Relaxed structures: Cs2AgInCl6

The amount of Se in Cs2AgInCl6 was varied, by putting it in place of one Cl atom in cells of 20 and 10 atoms. In each cell the atoms and the lattice relaxed.

Se substituting for Cl in Cs2AgInCl6 (Fm-3m), 8.33% Se, spin-polarized, relaxed in PBE (GPAW):
20
Lattice="0 5.3932 -5.3932 0 5.3932 5.3932 10.5225 0 0" pbc="T T T"
Cl 10.488 5.393 -2.803
Cs 2.625 2.697 -2.697
Cs 7.894 2.697 -2.697
Cl 5.276 5.393 -2.551
Se 2.672 0 0
Ag 5.27 0 0
Cl 7.92 0 0
In 10.509 0 0
Cl 10.488 2.59 0
Cl 5.276 2.843 0
Cl 2.683 5.393 0
In 5.274 5.393 0
Cl 7.854 5.393 0
Ag 10.519 5.393 0
Cl 5.276 7.944 0
Cl 10.488 8.197 0
Cl 5.276 5.393 2.551
Cs 2.625 2.697 2.697
Cs 7.894 2.697 2.697
Cl 10.488 5.393 2.803

Se substituting for Cl in Cs2AgInCl6 (Fm-3m), 16.7% Se, spin-polarized, relaxed in PBE (GPAW) (doubtful):
10
Lattice="0 5.4793 5.4793 5.2091 0 5.4793 5.2091 5.4793 0" pbc="T T T"
In 0.001 0 0
Cl 5.184 5.479 2.573
Cs 2.596 2.74 2.74
Cl 5.184 2.573 5.479
Se 2.694 5.479 5.479
Ag 5.24 5.479 5.479
Cl 7.808 5.479 5.479
Cl 5.184 8.386 5.479
Cs 7.806 8.219 8.219
Cl 5.184 5.479 8.386
